Relaxed structures: Ca2Rh3PtSn4

One point defect at a time was put into Ca2Rh3PtSn4: Ca vacancy; Pt-on-Rh antisite (4-fold site); Rh vacancy (5-fold site). The perfect cell has 30 atoms. Its lattice was held, and the atoms relaxed.

Ca2Rh3PtSn4 (P-4m2), relaxed in r2SCAN:
{"group": "P-4m2", "cell": {"a": 4.365, "c": 11.212}, "sites": [["Ca", "2g", 0, 0.5, 0.7501], ["Pt", "1b", 0.5, 0.5, 0], ["Rh", "1a", 0, 0, 0], ["Rh", "2g", 0, 0.5, 0.3656], ["Sn", "1c", 0.5, 0.5, 0.5], ["Sn", "1d", 0, 0, 0.5], ["Sn", "2g", 0, 0.5, 0.1339]]}

Ca2Rh3PtSn4 (P-4m2), relaxed in PBEsol:
{"group": "P-4m2", "cell": {"a": 4.321, "c": 11.234}, "sites": [["Ca", "2g", 0, 0.5, 0.7499], ["Pt", "1b", 0.5, 0.5, 0], ["Rh", "1a", 0, 0, 0], ["Rh", "2g", 0, 0.5, 0.3649], ["Sn", "1c", 0.5, 0.5, 0.5], ["Sn", "1d", 0, 0, 0.5], ["Sn", "2g", 0, 0.5, 0.1348]]}

A neutral Ca vacancy in Ca2Rh3PtSn4 (P-4m2), 30-atom cell, relaxed in r2SCAN:
29
Lattice="4.365 4.365 0 -8.7301 4.365 0 0 0 11.2122" pbc="T T T"
Rh -4.363 4.364 0.056
Pt -2.183 6.551 0.083
Sn -2.102 4.285 1.519
Sn 2.233 4.388 1.508
Sn -6.634 4.459 1.508
Ca -4.407 2.228 2.763
Ca -4.314 6.503 2.755
Rh 1.986 4.2 4.086
Rh -6.44 4.399 4.109
Rh -2.151 4.438 4.127
Sn 4.307 4.344 5.34
Sn -2.223 2.114 5.411
Sn -2.12 6.616 5.64
Sn -0.062 4.303 5.737
Sn -4.295 4.436 5.674
Sn -6.586 6.499 5.705
Rh -0.138 1.994 7.07
Rh -4.279 2.207 7.13
Rh -4.33 6.695 7.116
Ca -6.525 4.384 8.423
Ca -2.179 4.353 8.424
Ca 2.16 4.353 8.427
Sn 0.002 2.196 9.685
Sn -4.319 6.518 9.72
Sn -0.038 6.561 9.736
Pt -2.186 2.169 11.159
Pt 2.2 2.221 11.157
Rh 0.041 4.37 11.207
Rh 4.358 4.364 11.151

A neutral Ca vacancy in Ca2Rh3PtSn4 (P-4m2), 30-atom cell, relaxed in PBEsol:
29
Lattice="4.3206 4.3206 0 -8.6411 4.3206 0 0 0 11.2343" pbc="T T T"
Rh -4.319 4.326 0.077
Pt -2.156 6.489 0.098
Sn -2.058 4.23 1.544
Sn 2.199 4.328 1.514
Sn -6.587 4.433 1.54
Ca -4.381 2.229 2.739
Ca -4.251 6.414 2.742
Rh 1.868 4.045 4.061
Rh -6.339 4.412 4.135
Rh -2.072 4.443 4.141
Sn 4.226 4.279 5.24
Sn -2.214 2.06 5.276
Sn -4.196 4.447 5.712
Sn -2.036 6.603 5.691
Sn 2.086 2.098 5.819
Sn -0.072 4.233 5.834
Rh -0.26 1.875 7.076
Rh -4.108 2.202 7.142
Rh -4.27 6.723 7.13
Ca -6.448 4.341 8.455
Ca -2.147 4.33 8.459
Ca 2.115 4.283 8.502
Sn -4.361 2.194 9.736
Sn -0.018 2.153 9.677
Sn -4.261 6.444 9.718
Pt -2.172 2.144 11.189
Pt 2.172 2.188 11.155
Rh 0.035 4.322 11.199
Rh -4.33 8.629 11.174

A neutral Pt-on-Rh antisite (4-fold site) in Ca2Rh3PtSn4 (P-4m2), 30-atom cell, relaxed in r2SCAN:
{"group": "C222", "cell": {"a": 6.173, "b": 18.519, "c": 11.212}, "sites": [["Ca", "4k", 0.25, 0.25, 0.7487], ["Ca", "8l", 0.2474, 0.0829, 0.2497], ["Pt", "2a", 0, 0, 0], ["Pt", "2b", 0, 0.5, 0], ["Pt", "4g", 0, 0.1669, 0], ["Rh", "4g", 0, 0.3326, 0], ["Rh", "4k", 0.25, 0.25, 0.3659], ["Rh", "8l", 0.2499, 0.4165, 0.634], ["Sn", "2c", 0, 0.5, 0.5], ["Sn", "2d", 0, 0, 0.5], ["Sn", "4h", 0, 0.1667, 0.5], ["Sn", "4h", 0, 0.3334, 0.5], ["Sn", "4k", 0.25, 0.25, 0.1348], ["Sn", "8l", 0.2456, 0.4156, 0.865]]}

A neutral Pt-on-Rh antisite (4-fold site) in Ca2Rh3PtSn4 (P-4m2), 30-atom cell, relaxed in PBEsol:
{"group": "C222", "cell": {"a": 6.11, "b": 18.331, "c": 11.234}, "sites": [["Ca", "4k", 0.25, 0.25, 0.7479], ["Ca", "8l", 0.2472, 0.083, 0.2505], ["Pt", "2a", 0, 0, 0], ["Pt", "2b", 0, 0.5, 0], ["Pt", "4g", 0, 0.1667, 0], ["Rh", "4g", 0, 0.3325, 0], ["Rh", "4k", 0.25, 0.25, 0.3652], ["Rh", "8l", 0.25, 0.4166, 0.6347], ["Sn", "2c", 0, 0.5, 0.5], ["Sn", "2d", 0, 0, 0.5], ["Sn", "4h", 0, 0.1667, 0.5], ["Sn", "4h", 0, 0.3334, 0.5], ["Sn", "4k", 0.25, 0.25, 0.1358], ["Sn", "8l", 0.245, 0.4154, 0.8638]]}

A neutral Rh vacancy (5-fold site) in Ca2Rh3PtSn4 (P-4m2), 30-atom cell, relaxed in r2SCAN:
29
Lattice="4.365 4.365 0 -8.7301 4.365 0 0 0 11.2122" pbc="T T T"
Sn -6.544 4.358 1.501
Sn -2.186 4.372 1.501
Sn 2.183 4.365 1.489
Ca -4.368 2.189 2.838
Ca 0 2.183 2.774
Ca -4.362 6.541 2.838
Rh -6.536 4.355 4.106
Rh -2.194 4.375 4.106
Rh 2.183 4.365 4.086
Sn 0.002 0.065 5.619
Sn -2.114 2.184 5.622
Sn 2.114 2.181 5.622
Sn -0.002 4.3 5.619
Sn -4.365 4.365 5.661
Sn -2.183 6.548 5.663
Rh 0.078 6.474 7.096
Rh -4.443 6.621 7.096
Ca -6.514 4.331 8.407
Ca -2.216 4.399 8.407
Ca 2.183 4.365 8.418
Sn 0 2.183 9.671
Sn 0.012 6.539 9.69
Sn -4.377 6.556 9.69
Rh 0.008 0.012 11.195
Pt -2.17 2.19 11.2
Pt 2.17 2.175 11.2
Rh -4.365 4.365 11.195
Rh -0.008 4.353 11.195
Pt -2.183 6.548 11.188

A neutral Rh vacancy (5-fold site) in Ca2Rh3PtSn4 (P-4m2), 30-atom cell, relaxed in PBEsol:
29
Lattice="4.3206 4.3206 0 -8.6411 4.3206 0 0 0 11.2343" pbc="T T T"
Sn -6.483 4.323 1.512
Sn -2.159 4.318 1.512
Sn 2.16 4.321 1.495
Ca -4.327 2.168 2.846
Ca 0 2.16 2.796
Ca -4.314 6.473 2.846
Rh -6.477 4.319 4.109
Rh -2.164 4.322 4.109
Rh 2.16 4.321 4.085
Sn -0.002 0.064 5.645
Sn -2.093 2.157 5.647
Sn 2.093 2.164 5.647
Sn 0.002 4.257 5.645
Sn -4.321 4.321 5.664
Sn -2.16 6.481 5.666
Rh 0.068 6.416 7.127
Rh -4.389 6.546 7.127
Ca -6.437 4.279 8.424
Ca 2.16 4.321 8.441
Ca -2.204 4.362 8.424
Sn 0 2.16 9.621
Sn -4.334 6.494 9.712
Sn 0.014 6.468 9.712
Rh 0.006 0.031 11.205
Pt -2.128 2.165 11.207
Pt 2.128 2.156 11.207
Rh -4.321 4.321 11.223
Rh -0.006 4.29 11.205
Pt -2.16 6.481 11.222
